Relaxed structures: Na2ZnO2

In Na2ZnO2, every Na atom was replaced by Li or Ag. Each began in the structure of Na2ZnO2, and the atoms and the lattice relaxed within its symmetry.

Na2ZnO2 (P21/c), relaxed in PBE (Quantum ESPRESSO):
{"group": "P2_1/c", "cell": {"a": 7.837, "b": 6.049, "c": 5.805, "beta": 94.97}, "sites": [["Na", "4e", 0.0275, 0.7422, 0.0083], ["Na", "4e", 0.3254, 0.1438, 0.9284], ["O", "4e", 0.1495, 0.0346, 0.2519], ["O", "4e", 0.4378, 0.6247, 0.1959], ["Zn", "4e", 0.3647, 0.6062, 0.8552]]}

Ag2ZnO2 (P21/c), held on the lattice of Na2ZnO2, relaxed in PBE (Quantum ESPRESSO):
{"group": "P2_1/c", "cell": {"a": 7.837, "b": 6.049, "c": 5.805, "beta": 94.97}, "sites": [["Ag", "4e", 0.071, 0.7183, 0.9863], ["Ag", "4e", 0.2317, 0.1277, 0.8083], ["O", "4e", 0.1655, 0.0147, 0.209], ["O", "4e", 0.4162, 0.6129, 0.1722], ["Zn", "4e", 0.3946, 0.6027, 0.8195]]}
